Tetragonal IrCoAg2Al4 from first principles

IrCoAg2Al4 was derived from IrCoCu2Al4 (P4mm; itself made from AlCu by substitution) by replacing Cu by Ag.

How was it computed?
The geometry is from PBEsol (GPAW, 650 eV cutoff) under symmetry constraints. Single-point runs followed with r2SCAN (VASP). Values from the machine-learned potential SevenNet-l3i5 and PBE (VASP) follow a separate relaxation.

Computing times, on virtual CPUs of a shared server
Method | k-points | One run
PBEsol (GPAW) | 13×13×3 | 2.5 min on 8 CPUs
PBE (VASP) | 13×13×3 | not given
r2SCAN (VASP) | 13×13×3 | not given
SevenNet-l3i5 | n/a | under 1 s on 1 CPU
One run is the wall time to compute the 8-atom cell from scratch, at fixed geometry with those k-points, plus any analysis of its bands, orbitals and charges, which differs between methods.

The density of states is a broadened average over interpolated bands, and can be 20% or more from the value at the Fermi level itself. The spins were started parallel, and another order may lie lower.

Where are the atoms?
The crystal is tetragonal (P4mm). Its primitive cell in fractional coordinates:
a, b, c = 2.91, 2.91, 13.428 Å; α, β, γ = 90°, 90°, 90°
Al 0 0 0.9655
Al 0 0 0.7616
Al 0 0 0.5284
Al 0 0 0.2447
Co 0.5 0.5 0.8679
Ag 0.5 0.5 0.3825
Ag 0.5 0.5 0.1066
Ir 0.5 0.5 0.6429

What does the calculation predict?
Formation energy (eV/atom): PBEsol gives −0.402, SevenNet-l3i5 gives −0.457, PBE gives −0.393
Spin moment per atom (μB): PBEsol gives 0.05, r2SCAN gives 0.09, PBE gives 0.07
Volume per atom (Å³): PBEsol gives 14.21, SevenNet-l3i5 gives 14.81, PBE gives 14.70
Bulk modulus (GPa): SevenNet-l3i5 gives 122
Density of states at E_F (states/eV per atom): PBEsol gives 0.30, r2SCAN gives 0.20, PBE gives 0.28

It has no band gap in PBEsol.

What is known of its stability?
At 0 K, SevenNet-l3i5 finds a vibration that is very soft or unstable.